Relaxed structures: MgZnO2

Films of MgZnO2 with (10-10) faces were cut to different thicknesses. Each has the bulk's composition, and bare surfaces. Indices refer to the conventional cell of the ordered crystal (R-3m). On the cubic axes of the simpler crystal in which Mg and Zn aren't told apart, (10-10) is of the type {211}. The in-plane lattice was held at the bulk's, and all atoms relaxed.

The (10-10) surface of MgZnO2 (R-3m), 3.5 Å film, relaxed in r2SCAN (VASP):
16
Lattice="14.6279 0 0 0 3.0005 0 0 0 15.6043" pbc="T T F"
O 5.497 0 6.733
O 12.877 0 6.66
Zn 11.566 1.5 6.73
Mg 4.25 1.5 6.818
O 2.177 1.5 7.033
O 9.596 1.5 7.057
Mg 0.046 1.5 7.269
Zn 7.472 1.5 7.277
Zn 2.28 0 8.328
Mg 9.706 0 8.335
O 0.156 0 8.547
O 7.575 0 8.571
Mg 5.502 0 8.787
Zn 12.814 0 8.874
O 4.255 1.5 8.871
O 11.503 1.5 8.944

The (10-10) surface of MgZnO2 (R-3m), 4.3 Å film, relaxed in r2SCAN (VASP):
20
Lattice="14.6279 0 0 0 3.0005 0 0 0 16.4724" pbc="T T F"
Zn 12.96 1.5 5.995
O 11.157 1.5 6.521
O 13.903 0 6.78
Mg 3.737 1.5 6.763
O 8.399 1.5 6.842
Mg 9.624 0 6.922
O 1.892 1.5 7.395
O 4.5 0 7.497
Zn 12.075 0 7.969
Mg 0 1.5 8.236
Zn 7.314 1.5 8.236
Zn 2.553 0 8.503
O 10.128 0 8.975
O 12.735 1.5 9.078
Mg 5.004 0 9.551
O 6.229 1.5 9.631
O 0.725 0 9.693
Mg 10.891 1.5 9.709
O 3.471 1.5 9.951
Zn 1.668 1.5 10.477
